Relaxed structures: VSnSe4

Biaxial strain was applied to VSnSe4 in the (0001) plane. Positive strain is tensile. The atoms and the rest of the lattice relaxed, so that the only stress is the imposed one.

VSnSe4 (P3m1), -1% biaxial strain in the (0001) plane, spin-polarized, relaxed in PBE+D3(BJ) (VASP):
{"group": "P3m1", "cell": {"a": 3.608, "c": 11.91}, "sites": [["Se", "1a", 0, 0, 0.7633], ["Se", "1b", "1/3", "2/3", 0.0053], ["Se", "1b", "1/3", "2/3", 0.4823], ["Se", "1c", "2/3", "1/3", 0.2485], ["Sn", "1c", "2/3", "1/3", 0.6232], ["V", "1a", 0, 0, 0.1274]]}

VSnSe4 (P3m1), -2% biaxial strain in the (0001) plane, spin-polarized, relaxed in PBE+D3(BJ) (VASP):
{"group": "P3m1", "cell": {"a": 3.571, "c": 12.058}, "sites": [["Se", "1a", 0, 0, 0.7629], ["Se", "1b", "1/3", "2/3", 0.0051], ["Se", "1b", "1/3", "2/3", 0.4833], ["Se", "1c", "2/3", "1/3", 0.2482], ["Sn", "1c", "2/3", "1/3", 0.6234], ["V", "1a", 0, 0, 0.1271]]}

VSnSe4 (P3m1), -3% biaxial strain in the (0001) plane, spin-polarized, relaxed in PBE+D3(BJ) (VASP):
{"group": "P3m1", "cell": {"a": 3.535, "c": 12.183}, "sites": [["Se", "1a", 0, 0, 0.7628], ["Se", "1b", "1/3", "2/3", 0.0047], ["Se", "1b", "1/3", "2/3", 0.484], ["Se", "1c", "2/3", "1/3", 0.2481], ["Sn", "1c", "2/3", "1/3", 0.6236], ["V", "1a", 0, 0, 0.1269]]}

VSnSe4 (P3m1), -3% biaxial strain in the (0001) plane, other dimensions held, spin-polarized, relaxed in PBE+D3(BJ) (VASP):
{"group": "P3m1", "cell": {"a": 3.535, "c": 11.795}, "sites": [["Se", "1a", 0, 0, 0.7665], ["Se", "1b", "1/3", "2/3", 0.0019], ["Se", "1b", "1/3", "2/3", 0.4795], ["Se", "1c", "2/3", "1/3", 0.2514], ["Sn", "1c", "2/3", "1/3", 0.6234], ["V", "1a", 0, 0, 0.1273]]}
